Relaxed structures: ScTi2Ga4

Films of ScTi2Ga4 with (101) faces were cut to different thicknesses. Each has the bulk's composition, and bare surfaces. The in-plane lattice was held at the bulk's, and all atoms relaxed.

The (101) surface of ScTi2Ga4 (I4/mmm), 4.2 Å film, relaxed in r2SCAN:
7
Lattice="5.3794 -0.0043 0 -1.367 5.2028 0 0 0 15.4917" pbc="T T F"
Ga 1.471 0.477 6.603
Ti 4.188 0.915 6.596
Ga 3.923 3.655 6.603
Sc 1.36 3.098 7.746
Ti 5.279 0.073 8.896
Ga 2.617 0.515 8.889
Ga 4.177 2.537 8.889

The (101) surface of ScTi2Ga4 (I4/mmm), 4.2 Å film, relaxed in PBEsol:
7
Lattice="5.3446 0 0 -1.354 5.1702 0 0 0 15.4917" pbc="T T F"
Ga 1.485 0.469 6.591
Ti 4.158 0.916 6.645
Ga 3.913 3.615 6.591
Sc 1.354 3.08 7.746
Ti 5.248 0.074 8.846
Ga 2.577 0.521 8.901
Ga 4.139 2.545 8.901

The (101) surface of ScTi2Ga4 (I4/mmm), 8.3 Å film, relaxed in r2SCAN:
14
Lattice="5.3794 -0.0043 0 -1.367 5.2028 0 0 0 19.6443" pbc="T T F"
Ga 1.608 0.395 6.546
Ga 4.038 3.543 6.546
Ti 4.18 0.922 6.716
Sc 1.408 3.061 7.647
Ti -1.3 5.151 8.786
Ga 2.757 0.369 8.992
Ga 4.354 2.438 8.992
Ga 1.094 1.653 10.652
Ga 2.691 3.721 10.652
Ti 0.002 4.146 10.858
Sc 4.04 1.029 11.997
Ti 1.268 3.169 12.928
Ga 1.411 0.548 13.098
Ga 3.84 3.695 13.098

The (101) surface of ScTi2Ga4 (I4/mmm), 8.3 Å film, relaxed in PBEsol:
14
Lattice="5.3446 0 0 -1.354 5.1702 0 0 0 19.6443" pbc="T T F"
Ga 1.635 0.383 6.577
Ga 4.034 3.492 6.577
Ti 4.204 0.88 6.769
Sc 1.429 3.022 7.703
Ti -1.27 5.105 8.81
Ga 2.755 0.365 9.005
Ga 4.336 2.412 9.005
Ga 1.081 1.658 10.639
Ga 2.661 3.705 10.639
Ti -0.013 4.135 10.835
Sc 3.987 1.048 11.942
Ti 1.212 3.19 12.876
Ga 1.382 0.578 13.067
Ga 3.782 3.687 13.067

The (101) surface of ScTi2Ga4 (I4/mmm), 12.5 Å film, relaxed in r2SCAN:
21
Lattice="5.3794 -0.0043 0 -1.367 5.2028 0 0 0 23.7969" pbc="T T F"
Ga 1.618 0.397 6.543
Ga 4.038 3.532 6.543
Ti 4.212 0.897 6.691
Sc 1.414 3.056 7.611
Ti -1.308 5.157 8.798
Ga 2.763 0.356 8.975
Ga 4.368 2.435 8.975
Ga 1.133 1.635 10.624
Ga 2.718 3.688 10.624
Ti 0.027 4.127 10.876
Sc 4.088 0.993 11.898
Ti 1.402 3.065 12.92
Ga 1.663 0.354 13.172
Ga 4.091 3.5 13.172
Ga 0.033 1.634 14.821
Ga 2.44 4.753 14.821
Ti 2.737 2.035 14.999
Sc 0.015 4.136 16.185
Ti 3.964 1.088 17.106
Ga 1.178 1.593 17.254
Ga 2.77 3.656 17.254

The (101) surface of ScTi2Ga4 (I4/mmm), 12.5 Å film, relaxed in PBEsol:
21
Lattice="5.3446 0 0 -1.354 5.1702 0 0 0 23.7969" pbc="T T F"
Ga 1.641 0.385 6.586
Ga 4.034 3.485 6.586
Ti 4.228 0.862 6.755
Sc 1.432 3.02 7.666
Ti -1.271 5.106 8.83
Ga 2.768 0.341 9.005
Ga 4.362 2.406 9.005
Ga 1.138 1.617 10.643
Ga 2.715 3.66 10.643
Ti 0.043 4.092 10.876
Sc 4.062 0.99 11.898
Ti 1.383 3.058 12.921
Ga 1.642 0.363 13.154
Ga 4.056 3.49 13.154
Ga 0.011 1.639 14.792
Ga 2.408 4.744 14.792
Ti 2.696 2.044 14.967
Sc -0.006 4.13 16.131
Ti 3.896 1.118 17.042
Ga 1.139 1.595 17.211
Ga 2.736 3.665 17.211

The (101) surface of ScTi2Ga4 (I4/mmm), 16.6 Å film, relaxed in r2SCAN:
28
Lattice="5.3794 -0.0043 0 -1.367 5.2028 0 0 0 27.9494" pbc="T T F"
Ga 1.61 0.401 6.525
Ga 4.032 3.539 6.525
Ti 4.205 0.902 6.67
Sc 1.404 3.064 7.581
Ti -1.312 5.161 8.786
Ga 2.761 0.358 8.957
Ga 4.366 2.437 8.957
Ga 1.144 1.626 10.623
Ga 2.73 3.68 10.623
Ti 0.033 4.122 10.856
Sc 4.089 0.992 11.855
Ti 1.399 3.068 12.922
Ga 1.68 0.358 13.151
Ga 4.092 3.483 13.151
Ga 0.065 1.605 14.798
Ga 2.477 4.73 14.798
Ti 2.757 2.02 15.028
Sc 0.068 4.095 16.094
Ti 4.124 0.965 17.093
Ga 1.427 1.407 17.326
Ga 3.012 3.462 17.326
Ga -0.209 2.651 18.992
Ga 1.395 4.729 18.992
Ti -1.278 5.134 19.164
Sc 2.752 2.024 20.368
Ti -0.049 4.185 21.279
Ga 0.125 1.548 21.425
Ga 2.546 4.686 21.425

The (101) surface of ScTi2Ga4 (I4/mmm), 16.6 Å film, relaxed in PBEsol:
28
Lattice="5.3446 0 0 -1.354 5.1702 0 0 0 27.9494" pbc="T T F"
Ga 1.634 0.391 6.583
Ga 4.027 3.491 6.583
Ti 4.219 0.869 6.753
Sc 1.421 3.028 7.655
Ti -1.273 5.108 8.829
Ga 2.767 0.34 9.005
Ga 4.362 2.407 9.005
Ga 1.146 1.609 10.654
Ga 2.724 3.654 10.654
Ti 0.044 4.091 10.876
Sc 4.07 0.984 11.871
Ti 1.392 3.051 12.931
Ga 1.673 0.358 13.153
Ga 4.068 3.461 13.153
Ga 0.066 1.598 14.796
Ga 2.461 4.702 14.796
Ti 2.742 2.009 15.018
Sc 0.064 4.076 16.078
Ti 4.09 0.969 17.074
Ga 1.41 1.406 17.295
Ga 2.987 3.45 17.295
Ga -0.229 2.653 18.944
Ga 1.366 4.719 18.944
Ti -1.292 5.122 19.121
Sc 2.713 2.032 20.295
Ti -0.086 4.191 21.197
Ga 0.107 1.569 21.367
Ga 2.5 4.669 21.367
